Relaxed structures: Ag2Ga2SSe3

In Ag2Ga2SSe3, a fraction x of the Ga atoms was replaced by Sc. Every composition used one cell of 8 atoms with 2 of these sites, and the atoms and the lattice relaxed.

Ag2Ga2SSe3 (C2), relaxed in SG4 (VASP):
{"group": "C2", "cell": {"a": 12.162, "b": 5.941, "c": 5.772, "beta": 117.93}, "sites": [["Ag", "4c", 0.1095, 0.0157, 0.4215], ["Ga", "4c", 0.1261, 0.5066, 0.8787], ["S", "2b", 0, 0.7008, 0.5], ["Se", "2a", 0, 0.2693, 0], ["Se", "4c", 0.2365, 0.7789, 0.2196]]}

Ag2Ga2SSe3 (C2), relaxed in HISS (our DFT code):
{"group": "C2", "cell": {"a": 12.249, "b": 5.987, "c": 5.903, "beta": 118.11}, "sites": [["Ag", "4c", 0.118, 0.9998, 0.8542], ["Ga", "4c", 0.1232, 0.4849, 0.3783], ["S", "2b", 0, 0.2862, 0.5], ["Se", "2a", 0, 0.7014, 0], ["Se", "4c", 0.2488, 0.2353, 0.2818]]}

Ag2ScGaSSe3 (P1), relaxed in HSE06 (our DFT code):
8
Lattice="-2.9711 -6.473 0.0836 2.9944 -6.4844 0.0697 -0.0171 2.7829 5.2705" pbc="T T T"
Ag -0.014 -11.036 0.888
Se 1.352 -2.525 1.502
Sc -0.1 -6.984 2.099
S -1.345 -4.973 2.75
Ga -0.091 -3.136 3.337
Se -1.508 -1.273 3.909
Ag 0.01 0.823 4.519
Se 1.269 -3.724 5.249

Ag2ScGaSSe3 (P1), relaxed in PBEsol (our DFT code):
8
Lattice="-2.8837 -6.4841 0.1223 2.9 -6.4924 0.108 -0.0158 2.7546 5.169" pbc="T T T"
Ag -0.059 -11.101 0.979
Se 1.331 -2.54 1.447
Sc -0.105 -6.975 2.115
S -1.34 -4.965 2.729
Ga -0.084 -3.128 3.301
Se -1.49 -1.28 3.919
Ag 0.032 0.761 4.397
Se 1.283 -3.793 5.181

Ag2ScGaSSe3 (P1), relaxed in SG4 (VASP):
8
Lattice="-2.8563 -6.4545 0.0808 2.9202 -6.485 0.0662 -0.0263 2.7801 5.1454" pbc="T T T"
Ag -0.172 -11.057 1.115
Se 1.293 -2.423 1.363
Sc 0.017 -6.932 2.062
S -1.217 -4.918 2.643
Ga -0.041 -3.046 3.265
Se -1.547 -1.329 3.989
Ag -0.019 0.713 4.153
Se 1.374 -3.783 5.079

Ag2ScGaSSe3 (P1), relaxed in HISS (our DFT code):
8
Lattice="-2.9667 -6.4397 0.0755 2.9914 -6.4518 0.0625 -0.0166 2.7748 5.2585" pbc="T T T"
Ag -0.008 -10.974 0.867
Se 1.344 -2.514 1.505
Sc -0.098 -6.949 2.085
S -1.336 -4.94 2.741
Ga -0.09 -3.12 3.323
Se -1.497 -1.271 3.888
Ag 0.006 0.829 4.515
Se 1.259 -3.693 5.224

Ag2Sc2SSe3 (C2), relaxed in PBEsol (our DFT code):
{"group": "C2", "cell": {"a": 13.341, "b": 5.812, "c": 5.897, "beta": 116.01}, "sites": [["Ag", "4c", 0.1192, 0.0012, 0.8539], ["S", "2b", 0, 0.2564, 0.5], ["Sc", "4c", 0.1221, 0.482, 0.3774], ["Se", "2a", 0, 0.7327, 0], ["Se", "4c", 0.2498, 0.2361, 0.2565]]}

Ag2Sc2SSe3 (C2), relaxed in r2SCAN (our DFT code):
{"group": "C2", "cell": {"a": 13.358, "b": 5.961, "c": 5.992, "beta": 116.4}, "sites": [["Ag", "4c", 0.119, 0.9993, 0.8526], ["S", "2b", 0, 0.263, 0.5], ["Sc", "4c", 0.1224, 0.4836, 0.3777], ["Se", "2a", 0, 0.7273, 0], ["Se", "4c", 0.249, 0.2357, 0.2608]]}

Ag2Sc2SSe3 (C2), relaxed in SG4 (VASP):
{"group": "C2", "cell": {"a": 13.105, "b": 5.806, "c": 5.797, "beta": 114.61}, "sites": [["Ag", "4c", 0.1157, 0.9779, 0.7867], ["S", "2b", 0, 0.2813, 0.5], ["Sc", "4c", 0.1255, 0.5059, 0.3755], ["Se", "2a", 0, 0.7555, 0], ["Se", "4c", 0.232, 0.2116, 0.2311]]}

Ag2Sc2SSe3 (C2), relaxed in HISS (our DFT code):
{"group": "C2", "cell": {"a": 13.386, "b": 5.984, "c": 6.014, "beta": 116.57}, "sites": [["Ag", "4c", 0.1199, 0.9993, 0.8586], ["S", "2b", 0, 0.2648, 0.5], ["Sc", "4c", 0.1222, 0.4826, 0.3787], ["Se", "2a", 0, 0.7227, 0], ["Se", "4c", 0.2498, 0.2381, 0.2652]]}
